Orthorhombic TaNiPt from first principles

TaNiPt was derived from NbPt2 (Immm) by making a 2 + 2 superlattice of Pt and Ni (100) planes, then replacing Nb by Ta.

Structure relaxed by PBEsol in the program VASP.

Computing times, on virtual CPUs of a shared AMD EPYC server
Method | k-points | One run
PBEsol (VASP) | 9×6×4 | not given
r2SCAN (Quantum ESPRESSO) | 9×6×4 | 22 min on 16 CPUs
MS-PBEl (VASP) | 9×6×4 | not given
One run is the wall time to compute the 12-atom cell from scratch, at fixed geometry with those k-points, plus any analysis of its bands, orbitals and charges, which differs between methods.

The properties listed below are for a state with no moment on Ni. The density of states is a broadened average over interpolated bands, and can be 20% or more from the value at the Fermi level itself.

{"space_group": "Pmmn (No. 59, origin choice 1)", "abc_angstrom": [3.675, 8.214, 5.669], "angles": [90, 90, 90], "sites": [["Ta", "2a", 0, 0, 0.6101], ["Ta", "2a", 0, 0, 0.1216], ["Ni", "4e", 0, 0.3376, 0.6182], ["Pt", "4e", 0, 0.3282, 0.1458]]}

Formation energy (eV/atom): PBEsol gives −0.537
Volume per atom (Å³): PBEsol gives 14.26
Density of states within 0.4 eV of E_F (states/eV per atom): PBEsol gives 0.64

It has no band gap in PBEsol, and the states at the Fermi level are mainly Ni d and Ta d. The machine-learned potential SevenNet-l3i5 has no result, as it relaxes the crystal to another structure.